Relaxed structures: AuPd2InSn2

The outermost plane of Sn on both faces of a (10-10) film of AuPd2InSn2 was replaced by Cu, Pb or Bi. The film has 18 atoms in its cell. They relaxed, at the in-plane lattice that an earlier step gave it.

A (10-10) film of AuPd2InSn2, about 12 Å thick (on the ordered crystal's own axes), relaxed in PBEsol:
18
Lattice="4.5845 0 0 0 6.3846 0 0 0 23.5857" pbc="T T F"
Sn 0 2.84 6.692
Pd 0 5.674 6.983
In 2.292 0.63 7.472
Au 2.292 4.089 7.819
Pd 0 1.256 9.129
Sn 0 4.728 9.408
Sn 2.292 2.408 10.244
Pd 2.292 6.104 10.255
In 0 0 11.793
Au 0 3.192 11.793
Pd 2.292 0.28 13.331
Sn 2.292 3.977 13.342
Sn 0 1.657 14.178
Pd 0 5.129 14.456
Au 2.292 2.296 15.767
In 2.292 5.754 16.114
Pd 0 0.71 16.603
Sn 0 3.544 16.894

A (10-10) film of AuPd2InSn2, about 12 Å thick (on the ordered crystal's own axes), relaxed in r2SCAN:
18
Lattice="4.5845 0 0 0 6.3846 0 0 0 23.5857" pbc="T T F"
Sn 0 2.9 6.511
Pd 0 5.7 6.898
In 2.292 0.669 7.412
Au 2.292 4.059 7.766
Pd 0 1.315 9.009
Sn 0 4.775 9.344
Sn 2.292 2.445 10.222
Pd 2.292 6.16 10.235
In 0 0 11.793
Au 0 3.192 11.793
Pd 2.292 0.225 13.351
Sn 2.292 3.94 13.364
Sn 0 1.609 14.242
Pd 0 5.069 14.576
Au 2.292 2.326 15.819
In 2.292 5.716 16.174
Pd 0 0.685 16.688
Sn 0 3.484 17.074

A (10-10) film of AuPd2InSn2, about 12 Å thick (on the ordered crystal's own axes), with Cu for the outermost Sn, relaxed in PBEsol:
18
Lattice="4.5845 0 0 0 6.3846 0 0 0 23.2055" pbc="T T F"
Pd 0 6.119 6.863
In 2.292 1.165 7.195
Cu 0 2.786 7.162
Au 2.292 4.186 7.427
Sn 0 4.701 9.028
Pd 0 1.201 9.21
Pd 2.292 5.93 10.106
Sn 2.292 2.313 10.21
In 0 0 11.603
Au 0 3.192 11.603
Sn 2.292 4.071 12.995
Pd 2.292 0.455 13.099
Pd 0 5.184 13.995
Sn 0 1.683 14.178
Au 2.292 2.199 15.778
Cu 0 3.598 16.044
In 2.292 5.219 16.011
Pd 0 0.266 16.343

A (10-10) film of AuPd2InSn2, about 12 Å thick (on the ordered crystal's own axes), with Cu for the outermost Sn, relaxed in r2SCAN:
18
Lattice="4.5845 0 0 0 6.3846 0 0 0 23.2055" pbc="T T F"
Pd 0 6.327 6.728
In 2.292 1.346 7.096
Cu 0 2.842 7.097
Au 2.292 4.309 7.265
Sn 0 4.815 8.863
Pd 0 1.255 9.195
Pd 2.292 5.76 10.215
Sn 2.292 2.141 10.348
In 0 0 11.603
Au 0 3.192 11.603
Sn 2.292 4.244 12.858
Pd 2.292 0.625 12.991
Pd 0 5.129 14.011
Sn 0 1.569 14.342
Au 2.292 2.076 15.941
Cu 0 3.543 16.109
In 2.292 5.039 16.11
Pd 0 0.058 16.478

A (10-10) film of AuPd2InSn2, about 12 Å thick (on the ordered crystal's own axes), with Pb for the outermost Sn, relaxed in PBEsol (doubtful: the cells may differ in a second way, such as a distortion that only some of them made, so their differences needn't come from the stated change):
18
Lattice="4.5845 0 0 0 6.3846 0 0 0 23.2055" pbc="T T F"
Pb 0 3.3 6.101
Pd 0 6.365 7.014
In 2.292 1.318 7.35
Au 2.292 4.71 7.427
Pd 0 2.011 8.938
Sn 0 4.704 9.056
Pd 2.292 5.67 10.314
Sn 2.292 2.026 10.403
In 0 0 11.603
Au 0 3.192 11.603
Sn 2.292 4.358 12.803
Pd 2.292 0.715 12.892
Sn 0 1.68 14.15
Pd 0 4.374 14.268
Au 2.292 1.675 15.778
In 2.292 5.067 15.855
Pd 0 0.02 16.192
Pb 0 3.085 17.105

A (10-10) film of AuPd2InSn2, about 12 Å thick (on the ordered crystal's own axes), with Pb for the outermost Sn, relaxed in r2SCAN (doubtful: the cells may differ in a second way, such as a distortion that only some of them made, so their differences needn't come from the stated change):
18
Lattice="4.5845 0 0 0 6.3846 0 0 0 23.2055" pbc="T T F"
Pb 0 3.492 5.942
Pd 0 0.188 6.863
In 2.292 1.551 7.234
Au 2.292 4.904 7.293
Pd 0 2.232 8.83
Sn 0 4.911 8.927
Sn 2.292 2.069 10.346
Pd 2.292 5.674 10.326
In 0 0 11.603
Au 0 3.192 11.603
Pd 2.292 0.711 12.879
Sn 2.292 4.316 12.86
Sn 0 1.474 14.278
Pd 0 4.153 14.376
Au 2.292 1.48 15.913
In 2.292 4.834 15.972
Pd 0 6.197 16.343
Pb 0 2.893 17.264

A (10-10) film of AuPd2InSn2, about 12 Å thick (on the ordered crystal's own axes), with Bi for the outermost Sn, relaxed in PBEsol:
18
Lattice="4.5845 0 0 0 6.3846 0 0 0 23.2055" pbc="T T F"
Bi 0 2.847 6.352
Pd 0 5.744 6.851
In 2.292 0.665 7.305
Au 2.292 4.093 7.695
Pd 0 1.39 8.892
Sn 0 4.678 9.217
Pd 2.292 6.081 10.025
Sn 2.292 2.347 10.165
In 0 0 11.603
Au 0 3.192 11.603
Sn 2.292 4.038 13.041
Pd 2.292 0.304 13.181
Sn 0 1.707 13.988
Pd 0 4.995 14.313
Au 2.292 2.292 15.51
In 2.292 5.719 15.901
Pd 0 0.641 16.354
Bi 0 3.538 16.853

A (10-10) film of AuPd2InSn2, about 12 Å thick (on the ordered crystal's own axes), with Bi for the outermost Sn, relaxed in r2SCAN:
18
Lattice="4.5845 0 0 0 6.3846 0 0 0 23.2055" pbc="T T F"
Bi 0 2.885 6.204
Pd 0 5.736 6.742
In 2.292 0.676 7.232
Au 2.292 4.054 7.662
Pd 0 1.419 8.766
Sn 0 4.743 9.157
Pd 2.292 6.134 10.008
Sn 2.292 2.391 10.128
In 0 0 11.603
Au 0 3.192 11.603
Sn 2.292 3.994 13.077
Pd 2.292 0.251 13.198
Sn 0 1.642 14.049
Pd 0 4.966 14.439
Au 2.292 2.33 15.544
In 2.292 5.709 15.973
Pd 0 0.648 16.464
Bi 0 3.499 17.002
